Relaxed structures: HfTi3O8

The amount of F in HfTi3O8 was varied, by putting it in place of one O atom (site 5 of 6) in cells of 48, 24 and 12 atoms. In each cell the atoms and the lattice relaxed.

HfTi3O8 (Amm2), relaxed in PBEsol (our DFT code):
{"group": "Amm2", "cell": {"a": 3.731, "b": 6.226, "c": 11.443}, "sites": [["Hf", "2a", 0, 0, 0.4814], ["O", "2b", 0.5, 0, 0.1961], ["O", "2b", 0.5, 0, 0.415], ["O", "2b", 0.5, 0, 0.6845], ["O", "2b", 0.5, 0, 0.9113], ["O", "4d", 0, 0.225, 0.0656], ["O", "4d", 0, 0.2495, 0.8308], ["Ti", "2a", 0, 0, 0.9683], ["Ti", "4e", 0.5, 0.2481, 0.7753]]}

HfTi3O8 (Amm2), relaxed in PBE (CP2K) (doubtful: it relaxed to a cell whose proportions differ from the given one's by over 8%):
{"group": "Amm2", "cell": {"a": 3.788, "b": 6.196, "c": 12.531}, "sites": [["Hf", "2a", 0, 0, 0.4677], ["O", "2b", 0.5, 0, 0.2075], ["O", "2b", 0.5, 0, 0.4133], ["O", "2b", 0.5, 0, 0.7014], ["O", "2b", 0.5, 0, 0.911], ["O", "4d", 0, 0.2317, 0.0504], ["O", "4d", 0, 0.249, 0.3335], ["Ti", "2a", 0, 0, 0.9641], ["Ti", "4e", 0.5, 0.2473, 0.7837]]}

F substituting for O (site 5 of 6) in HfTi3O8 (Amm2), 3.12% F, spin-polarized, relaxed in PBEsol (our DFT code):
{"group": "Cmm2", "cell": {"a": 7.445, "b": 12.565, "c": 11.239}, "sites": [["F", "2b", 0, 0.5, 0.8047], ["Hf", "4c", 0.25, 0.25, 0.0161], ["Hf", "4d", 0.2486, 0.5, 0.515], ["O", "2a", 0, 0, 0.0885], ["O", "2a", 0, 0, 0.3196], ["O", "2a", 0, 0, 0.5861], ["O", "2a", 0, 0, 0.8099], ["O", "2b", 0, 0.5, 0.0905], ["O", "2b", 0, 0.5, 0.3216], ["O", "2b", 0, 0.5, 0.5845], ["O", "4e", 0, 0.2476, 0.8192], ["O", "4e", 0, 0.2486, 0.0845], ["O", "4e", 0, 0.2504, 0.3062], ["O", "4e", 0, 0.2534, 0.5892], ["O", "8f", 0.244, 0.388, 0.9321], ["O", "8f", 0.2476, 0.138, 0.4315], ["O", "8f", 0.2484, 0.1251, 0.6686], ["O", "8f", 0.2497, 0.3753, 0.1698], ["Ti", "4c", 0.25, 0.25, 0.5293], ["Ti", "4d", 0.2496, 0.5, 0.0316], ["Ti", "4e", 0, 0.1222, 0.7263], ["Ti", "4e", 0, 0.1245, 0.2272], ["Ti", "4e", 0, 0.364, 0.7215], ["Ti", "4e", 0, 0.3762, 0.2274]]}

F substituting for O (site 5 of 6) in HfTi3O8 (Amm2), 6.25% F, spin-polarized, relaxed in PBEsol (our DFT code):
24
Lattice="0 6.3414 0 7.383 0 0 -3.6915 3.1707 -5.5182" pbc="T T T"
O 0.004 4.58 -4.724
O 3.688 4.58 -4.724
O 0.004 8.103 -4.724
O 3.688 8.103 -4.724
O -1.846 6.341 -3.682
O 1.846 6.341 -3.581
F -1.846 3.171 -3.428
O 1.846 3.171 -3.417
Ti 5.537 1.456 -2.456
Ti 1.846 1.587 -2.546
Ti 1.846 4.754 -2.546
Ti 5.537 4.885 -2.456
O 0.005 1.568 -1.864
O 3.686 1.568 -1.864
O 0.005 4.774 -1.864
O 3.686 4.774 -1.864
O 1.846 3.171 -0.95
O 1.846 6.341 -0.969
O 5.537 6.341 -1.014
O 5.537 3.171 -0.945
Ti 0.033 6.341 -0.306
Ti 3.659 6.341 -0.306
Hf 0.001 3.171 -0.114
Hf 3.69 3.171 -0.114

F substituting for O (site 5 of 6) in HfTi3O8 (Amm2), 12.5% F, spin-polarized, relaxed in PBEsol (our DFT code):
12
Lattice="-3.6875 0 0 0 6.4033 0 0 3.2016 -5.4495" pbc="T T T"
O 0 4.619 -4.647
O 0 8.187 -4.647
O -1.844 6.403 -3.644
F -1.844 3.202 -3.413
Ti -1.844 1.487 -2.449
Ti -1.844 4.917 -2.449
O 0 1.584 -1.836
O 0 4.82 -1.836
O -1.844 3.202 -0.95
O -1.844 6.403 -0.996
Ti 0 6.403 -0.286
Hf 0 3.202 -0.094

F substituting for O (site 5 of 6) in HfTi3O8 (Amm2), 12.5% F, spin-polarized, relaxed in PBE (CP2K) (doubtful: it relaxed to a cell whose proportions differ from the given one's by over 8%):
12
Lattice="-3.7916 0 0 0 6.338 0 0 3.169 -5.8727" pbc="T T T"
O 0 4.618 -5.176
O 0 8.058 -5.176
O -1.896 6.338 -3.709
F -1.896 3.169 -3.572
Ti -1.896 1.459 -2.541
Ti -1.896 4.879 -2.541
O 0 1.594 -1.975
O 0 4.744 -1.975
O -1.896 6.338 -1.051
O -1.896 3.169 -0.996
Ti 0 6.338 -0.356
Hf 0 3.169 -0.294
